Relaxed structures: V4Fe5Al

Films of V4Fe5Al were cut with (110) or (101) faces. Each has the bulk's composition, and bare surfaces. Indices refer to the conventional cell of the ordered crystal (P4/mmm). On the cubic axes of the simpler crystal in which Al and V aren't told apart, (110) is of the type {110} and (101) is of the type {510}. The in-plane lattice was held at the bulk's, and all atoms relaxed.

The (110) surface of V4Fe5Al (P4/mmm), 8.0 Å film, spin-polarized, relaxed in r2SCAN (doubtful):
40
Lattice="14.4903 0 0 0 4.0679 0 0 0 18.9928" pbc="T T F"
Al 7.245 2.034 6.16
V 1.479 2.034 6.341
V 4.444 2.034 6.327
V 10.047 2.034 6.327
V 13.012 2.034 6.341
Fe 0 0 6.459
Fe 2.92 0 6.462
Fe 5.802 0 6.476
Fe 8.688 0 6.476
Fe 11.57 0 6.462
V 1.467 0 8.446
V 13.023 0 8.446
Fe 0 2.034 8.438
Fe 2.913 2.034 8.431
Fe 5.724 2.034 8.373
Fe 8.766 2.034 8.373
Fe 11.577 2.034 8.431
V 4.406 0 8.452
V 10.084 0 8.452
Al 7.245 0 8.553
Al 7.245 2.034 10.44
V 1.467 2.034 10.547
V 4.406 2.034 10.54
V 10.084 2.034 10.54
V 13.023 2.034 10.547
Fe 0 0 10.555
Fe 2.913 0 10.562
Fe 5.724 0 10.619
Fe 8.766 0 10.619
Fe 11.577 0 10.562
Fe 0 2.034 12.533
Fe 2.92 2.034 12.531
Fe 5.802 2.034 12.516
Fe 8.688 2.034 12.516
Fe 11.57 2.034 12.531
V 1.479 0 12.652
V 4.444 0 12.666
V 10.047 0 12.666
V 13.012 0 12.652
Al 7.245 0 12.833

The (110) surface of V4Fe5Al (P4/mmm), 8.0 Å film, spin-polarized, relaxed in PBEsol:
40
Lattice="14.268 0 0 0 3.9952 0 0 0 18.9928" pbc="T T F"
Al 7.134 1.998 6.311
V 1.443 1.998 6.42
V 4.338 1.998 6.433
V 9.93 1.998 6.433
V 12.825 1.998 6.42
Fe 5.563 0 6.645
Fe 8.705 0 6.645
Fe 0 0 6.704
Fe 2.785 0 6.678
Fe 11.483 0 6.678
V 1.441 0 8.463
V 4.323 0 8.457
Al 7.134 0 8.507
V 9.945 0 8.457
V 12.827 0 8.463
Fe 0 1.998 8.481
Fe 2.799 1.998 8.474
Fe 5.575 1.998 8.482
Fe 8.693 1.998 8.482
Fe 11.469 1.998 8.474
Fe 0 0 10.512
Fe 2.799 0 10.518
Fe 5.575 0 10.511
Fe 8.693 0 10.511
Fe 11.469 0 10.518
V 1.441 1.998 10.53
V 4.323 1.998 10.536
Al 7.134 1.998 10.486
V 9.945 1.998 10.536
V 12.827 1.998 10.53
Fe 0 1.998 12.289
Fe 2.785 1.998 12.314
Fe 5.563 1.998 12.347
Fe 8.705 1.998 12.347
Fe 11.483 1.998 12.314
V 1.443 0 12.572
V 4.338 0 12.559
V 9.93 0 12.559
V 12.825 0 12.572
Al 7.134 0 12.682

The (101) surface of V4Fe5Al (P4/mmm), 11.1 Å film, spin-polarized, relaxed in r2SCAN (doubtful):
40
Lattice="14.773 0 0 0 2.8764 0 0 0 23.5274" pbc="T T F"
V 1.551 0 6.385
Fe 9.095 1.438 6.404
Fe 11.638 1.438 6.826
V 4.214 0 6.912
Fe 14.319 1.438 7.438
Al 7.173 0 7.486
V 9.898 0 8.106
Fe 2.649 1.438 8.129
V 12.741 0 8.594
Fe 5.378 1.438 8.564
V 0.877 0 9.106
Fe 8.326 1.438 9.278
V 3.813 0 9.774
Fe 11.077 1.438 9.846
Fe 13.923 1.438 10.313
Al 6.554 0 10.354
V 9.313 0 10.947
Fe 2.03 1.438 10.871
Fe 4.805 1.438 11.443
V 12.216 0 11.509
V 0.328 0 12.019
Fe 7.739 1.438 12.084
V 3.231 0 12.58
Fe 10.514 1.438 12.656
Al 5.99 0 13.173
Fe 13.394 1.438 13.214
Fe 1.468 1.438 13.681
V 8.731 0 13.754
Fe 4.219 1.438 14.25
V 11.668 0 14.421
V 14.576 0 14.933
Fe 7.166 1.438 14.964
V 2.647 0 15.422
Fe 9.896 1.438 15.398
Al 5.372 0 16.042
Fe 12.998 1.438 16.09
V 8.33 0 16.615
Fe 0.907 1.438 16.701
V 10.993 0 17.142
Fe 3.45 1.438 17.124

The (101) surface of V4Fe5Al (P4/mmm), 11.1 Å film, spin-polarized, relaxed in PBEsol (doubtful):
40
Lattice="14.545 0 0 0 2.8251 0 0 0 23.5274" pbc="T T F"
V 1.681 0 6.609
Fe 8.944 1.413 6.598
V 4.023 0 7.04
Fe 11.628 1.413 7.138
Al 7.013 0 7.51
Fe 14.485 1.413 7.726
V 9.831 0 8.054
Fe 2.58 1.413 8.298
V 12.616 0 8.552
Fe 5.251 1.413 8.667
V 0.826 0 9.253
Fe 8.233 1.413 9.3
V 3.745 0 9.871
Fe 10.958 1.413 9.881
Al 6.46 0 10.338
Fe 13.702 1.413 10.413
V 9.216 0 10.873
Fe 1.996 1.413 10.958
V 12.043 0 11.473
Fe 4.72 1.413 11.485
Fe 7.631 1.413 12.043
V 0.308 0 12.055
Fe 10.355 1.413 12.57
V 3.135 0 12.655
Fe 13.193 1.413 13.114
Al 5.891 0 13.19
Fe 1.393 1.413 13.647
V 8.606 0 13.656
Fe 4.118 1.413 14.228
V 11.524 0 14.274
Fe 7.099 1.413 14.861
V 14.279 0 14.976
Fe 9.771 1.413 15.229
V 2.52 0 15.474
Fe 12.411 1.413 15.802
Al 5.338 0 16.017
Fe 0.723 1.413 16.389
V 8.328 0 16.487
V 10.669 0 16.918
Fe 3.407 1.413 16.929
